Relaxed structures: MnFe2Pd3Ni6

In MnFe2Pd3Ni6, every Pd atom was replaced by Co or Pt. Each began in the structure of MnFe2Pd3Ni6, and the atoms and the lattice relaxed within its symmetry.

MnFe2Pd3Ni6 (Pmm2), spin-polarized, relaxed in PBEsol (VASP):
{"group": "Pmm2", "cell": {"a": 3.618, "b": 3.634, "c": 10.846}, "sites": [["Fe", "1a", 0, 0, 0.0055], ["Fe", "1a", 0, 0, 0.6706], ["Mn", "1a", 0, 0, 0.3243], ["Ni", "1b", 0, 0.5, 0.1541], ["Ni", "1b", 0, 0.5, 0.5102], ["Ni", "1c", 0.5, 0, 0.1541], ["Ni", "1c", 0.5, 0, 0.8373], ["Ni", "1d", 0.5, 0.5, 0.0026], ["Ni", "1d", 0.5, 0.5, 0.6719], ["Pd", "1b", 0, 0.5, 0.8376], ["Pd", "1c", 0.5, 0, 0.5068], ["Pd", "1d", 0.5, 0.5, 0.3251]]}

MnFe2Co3Ni6 (Pmm2), spin-polarized, relaxed in PBEsol (VASP):
{"group": "Pmm2", "cell": {"a": 3.478, "b": 3.509, "c": 10.441}, "sites": [["Co", "1b", 0, 0.5, 0.4978], ["Co", "1c", 0.5, 0, 0.1671], ["Co", "1d", 0.5, 0.5, 0.6654], ["Fe", "1a", 0, 0, 0.0021], ["Fe", "1a", 0, 0, 0.3339], ["Mn", "1a", 0, 0, 0.6656], ["Ni", "1b", 0, 0.5, 0.1665], ["Ni", "1b", 0, 0.5, 0.8355], ["Ni", "1c", 0.5, 0, 0.4968], ["Ni", "1c", 0.5, 0, 0.835], ["Ni", "1d", 0.5, 0.5, 0.0023], ["Ni", "1d", 0.5, 0.5, 0.3319]]}

MnFe2Pt3Ni6 (Pmm2), spin-polarized, relaxed in PBEsol (VASP):
{"group": "Pmm2", "cell": {"a": 3.629, "b": 3.655, "c": 10.862}, "sites": [["Fe", "1a", 0, 0, 0.0055], ["Fe", "1a", 0, 0, 0.6713], ["Mn", "1a", 0, 0, 0.3241], ["Ni", "1b", 0, 0.5, 0.1547], ["Ni", "1b", 0, 0.5, 0.5076], ["Ni", "1c", 0.5, 0, 0.1547], ["Ni", "1c", 0.5, 0, 0.8379], ["Ni", "1d", 0.5, 0.5, 0.0026], ["Ni", "1d", 0.5, 0.5, 0.6721], ["Pt", "1b", 0, 0.5, 0.838], ["Pt", "1c", 0.5, 0, 0.5075], ["Pt", "1d", 0.5, 0.5, 0.3239]]}

MnFe2Co3Ni6 (Pmm2), held on the lattice of MnFe2Pd3Ni6, spin-polarized, relaxed in PBEsol (VASP):
{"group": "Pmm2", "cell": {"a": 3.618, "b": 3.634, "c": 10.846}, "sites": [["Co", "1b", 0, 0.5, 0.8328], ["Co", "1c", 0.5, 0, 0.5044], ["Co", "1d", 0.5, 0.5, 0.3353], ["Fe", "1a", 0, 0, 0.6661], ["Fe", "1a", 0, 0, 0.9973], ["Mn", "1a", 0, 0, 0.3337], ["Ni", "1b", 0, 0.5, 0.1639], ["Ni", "1b", 0, 0.5, 0.5045], ["Ni", "1c", 0.5, 0, 0.1625], ["Ni", "1c", 0.5, 0, 0.8338], ["Ni", "1d", 0.5, 0.5, 0.6692], ["Ni", "1d", 0.5, 0.5, 0.9966]]}
